Relaxed structures: W2GaC

Hydrostatic pressure was applied to W2GaC. The atoms and the lattice relaxed at each pressure.

W2GaC (P63/mmc), relaxed in AM05 (VASP):
{"group": "P6_3/mmc", "cell": {"a": 3.028, "c": 13.091}, "sites": [["C", "2a", 0, 0, 0], ["Ga", "2c", "1/3", "2/3", 0.25], ["W", "4f", "1/3", "2/3", 0.5897]]}

W2GaC (P63/mmc), relaxed in MS-PBEl (VASP):
{"group": "P6_3/mmc", "cell": {"a": 3.051, "c": 13.109}, "sites": [["C", "2a", 0, 0, 0], ["Ga", "2c", "1/3", "2/3", 0.25], ["W", "4f", "1/3", "2/3", 0.5895]]}

W2GaC (P63/mmc), relaxed in revTPSS (VASP):
{"group": "P6_3/mmc", "cell": {"a": 3.005, "c": 13.259}, "sites": [["C", "2a", 0, 0, 0], ["Ga", "2c", "1/3", "2/3", 0.25], ["W", "4f", "1/3", "2/3", 0.5912]]}

W2GaC (P63/mmc), relaxed in HSE12 (our DFT code):
{"group": "P6_3/mmc", "cell": {"a": 3.045, "c": 13.07}, "sites": [["C", "2a", 0, 0, 0], ["Ga", "2c", "1/3", "2/3", 0.25], ["W", "4f", "1/3", "2/3", 0.5886]]}

W2GaC (P63/mmc), relaxed in optB88-vdW (SIESTA):
{"group": "P6_3/mmc", "cell": {"a": 3.089, "c": 13.207}, "sites": [["C", "2a", 0, 0, 0], ["Ga", "2c", "1/3", "2/3", 0.25], ["W", "4f", "1/3", "2/3", 0.5892]]}

W2GaC (P63/mmc), at 1.5 GPa, relaxed in r2SCAN (our DFT code):
{"group": "P6_3/mmc", "cell": {"a": 3.051, "c": 13.06}, "sites": [["C", "2a", 0, 0, 0], ["Ga", "2c", "1/3", "2/3", 0.25], ["W", "4f", "1/3", "2/3", 0.5898]]}

W2GaC (P63/mmc), at 1.5 GPa, relaxed in PBEsol (our DFT code):
{"group": "P6_3/mmc", "cell": {"a": 3.031, "c": 13.074}, "sites": [["C", "2a", 0, 0, 0], ["Ga", "2c", "1/3", "2/3", 0.25], ["W", "4f", "1/3", "2/3", 0.5898]]}

W2GaC (P63/mmc), at 1.5 GPa, relaxed in AM05 (VASP):
{"group": "P6_3/mmc", "cell": {"a": 3.018, "c": 13.088}, "sites": [["C", "2a", 0, 0, 0], ["Ga", "2c", "1/3", "2/3", 0.25], ["W", "4f", "1/3", "2/3", 0.59]]}

W2GaC (P63/mmc), at 1.5 GPa, relaxed in MS-PBEl (VASP):
{"group": "P6_3/mmc", "cell": {"a": 3.04, "c": 13.105}, "sites": [["C", "2a", 0, 0, 0], ["Ga", "2c", "1/3", "2/3", 0.25], ["W", "4f", "1/3", "2/3", 0.5898]]}

W2GaC (P63/mmc), at 1.5 GPa, relaxed in HSE06 (our DFT code):
{"group": "P6_3/mmc", "cell": {"a": 3.037, "c": 13.1}, "sites": [["C", "2a", 0, 0, 0], ["Ga", "2c", "1/3", "2/3", 0.25], ["W", "4f", "1/3", "2/3", 0.589]]}

W2GaC (P63/mmc), at 1.5 GPa, relaxed in HSE12 (our DFT code):
{"group": "P6_3/mmc", "cell": {"a": 3.034, "c": 13.074}, "sites": [["C", "2a", 0, 0, 0], ["Ga", "2c", "1/3", "2/3", 0.25], ["W", "4f", "1/3", "2/3", 0.589]]}

W2GaC (P63/mmc), at 3 GPa, relaxed in r2SCAN (our DFT code):
{"group": "P6_3/mmc", "cell": {"a": 3.041, "c": 13.054}, "sites": [["C", "2a", 0, 0, 0], ["Ga", "2c", "1/3", "2/3", 0.25], ["W", "4f", "1/3", "2/3", 0.5901]]}

W2GaC (P63/mmc), at 3 GPa, relaxed in PBEsol (our DFT code):
{"group": "P6_3/mmc", "cell": {"a": 3.022, "c": 13.068}, "sites": [["C", "2a", 0, 0, 0], ["Ga", "2c", "1/3", "2/3", 0.25], ["W", "4f", "1/3", "2/3", 0.5902]]}

W2GaC (P63/mmc), at 3 GPa, relaxed in AM05 (VASP):
{"group": "P6_3/mmc", "cell": {"a": 3.007, "c": 13.093}, "sites": [["C", "2a", 0, 0, 0], ["Ga", "2c", "1/3", "2/3", 0.25], ["W", "4f", "1/3", "2/3", 0.5904]]}

W2GaC (P63/mmc), at 3 GPa, relaxed in MS-PBEl (VASP):
{"group": "P6_3/mmc", "cell": {"a": 3.028, "c": 13.11}, "sites": [["C", "2a", 0, 0, 0], ["Ga", "2c", "1/3", "2/3", 0.25], ["W", "4f", "1/3", "2/3", 0.5902]]}

W2GaC (P63/mmc), at 3 GPa, relaxed in HSE06 (our DFT code):
{"group": "P6_3/mmc", "cell": {"a": 3.021, "c": 13.145}, "sites": [["C", "2a", 0, 0, 0], ["Ga", "2c", "1/3", "2/3", 0.25], ["W", "4f", "1/3", "2/3", 0.5895]]}

W2GaC (P63/mmc), at 3 GPa, relaxed in HSE12 (our DFT code):
{"group": "P6_3/mmc", "cell": {"a": 3.022, "c": 13.093}, "sites": [["C", "2a", 0, 0, 0], ["Ga", "2c", "1/3", "2/3", 0.25], ["W", "4f", "1/3", "2/3", 0.5894]]}

W2GaC (P63/mmc), at 4.5 GPa, relaxed in r2SCAN (our DFT code):
{"group": "P6_3/mmc", "cell": {"a": 3.03, "c": 13.062}, "sites": [["C", "2a", 0, 0, 0], ["Ga", "2c", "1/3", "2/3", 0.25], ["W", "4f", "1/3", "2/3", 0.5905]]}

W2GaC (P63/mmc), at 4.5 GPa, relaxed in PBEsol (our DFT code):
{"group": "P6_3/mmc", "cell": {"a": 3.012, "c": 13.071}, "sites": [["C", "2a", 0, 0, 0], ["Ga", "2c", "1/3", "2/3", 0.25], ["W", "4f", "1/3", "2/3", 0.5905]]}

W2GaC (P63/mmc), at 4.5 GPa, relaxed in AM05 (VASP):
{"group": "P6_3/mmc", "cell": {"a": 2.995, "c": 13.11}, "sites": [["C", "2a", 0, 0, 0], ["Ga", "2c", "1/3", "2/3", 0.25], ["W", "4f", "1/3", "2/3", 0.5909]]}

W2GaC (P63/mmc), at 4.5 GPa, relaxed in MS-PBEl (VASP):
{"group": "P6_3/mmc", "cell": {"a": 3.015, "c": 13.129}, "sites": [["C", "2a", 0, 0, 0], ["Ga", "2c", "1/3", "2/3", 0.25], ["W", "4f", "1/3", "2/3", 0.5906]]}

W2GaC (P63/mmc), at 4.5 GPa, relaxed in HSE06 (our DFT code):
{"group": "P6_3/mmc", "cell": {"a": 3.012, "c": 13.147}, "sites": [["C", "2a", 0, 0, 0], ["Ga", "2c", "1/3", "2/3", 0.25], ["W", "4f", "1/3", "2/3", 0.5898]]}

W2GaC (P63/mmc), at 4.5 GPa, relaxed in HSE12 (our DFT code):
{"group": "P6_3/mmc", "cell": {"a": 3.009, "c": 13.12}, "sites": [["C", "2a", 0, 0, 0], ["Ga", "2c", "1/3", "2/3", 0.25], ["W", "4f", "1/3", "2/3", 0.5897]]}

W2GaC (P63/mmc), at 6 GPa, relaxed in r2SCAN (our DFT code) (doubtful):
{"group": "P6_3/mmc", "cell": {"a": 3.018, "c": 13.076}, "sites": [["C", "2a", 0, 0, 0], ["Ga", "2c", "1/3", "2/3", 0.25], ["W", "4f", "1/3", "2/3", 0.5909]]}

W2GaC (P63/mmc), at 6 GPa, relaxed in PBEsol (our DFT code):
{"group": "P6_3/mmc", "cell": {"a": 3.0, "c": 13.083}, "sites": [["C", "2a", 0, 0, 0], ["Ga", "2c", "1/3", "2/3", 0.25], ["W", "4f", "1/3", "2/3", 0.5909]]}

W2GaC (P63/mmc), at 6 GPa, relaxed in AM05 (VASP):
{"group": "P6_3/mmc", "cell": {"a": 2.981, "c": 13.14}, "sites": [["C", "2a", 0, 0, 0], ["Ga", "2c", "1/3", "2/3", 0.25], ["W", "4f", "1/3", "2/3", 0.5914]]}

W2GaC (P63/mmc), at 6 GPa, relaxed in MS-PBEl (VASP):
{"group": "P6_3/mmc", "cell": {"a": 3.002, "c": 13.155}, "sites": [["C", "2a", 0, 0, 0], ["Ga", "2c", "1/3", "2/3", 0.25], ["W", "4f", "1/3", "2/3", 0.5912]]}

W2GaC (P63/mmc), at 6 GPa, relaxed in HSE06 (our DFT code):
{"group": "P6_3/mmc", "cell": {"a": 3.004, "c": 13.136}, "sites": [["C", "2a", 0, 0, 0], ["Ga", "2c", "1/3", "2/3", 0.25], ["W", "4f", "1/3", "2/3", 0.5901]]}

W2GaC (P63/mmc), at 6 GPa, relaxed in HSE12 (our DFT code):
{"group": "P6_3/mmc", "cell": {"a": 3.002, "c": 13.108}, "sites": [["C", "2a", 0, 0, 0], ["Ga", "2c", "1/3", "2/3", 0.25], ["W", "4f", "1/3", "2/3", 0.5899]]}

W2GaC (P63/mmc), at 6 GPa, relaxed in optB88-vdW (SIESTA):
{"group": "P6_3/mmc", "cell": {"a": 3.052, "c": 13.164}, "sites": [["C", "2a", 0, 0, 0], ["Ga", "2c", "1/3", "2/3", 0.25], ["W", "4f", "1/3", "2/3", 0.5905]]}
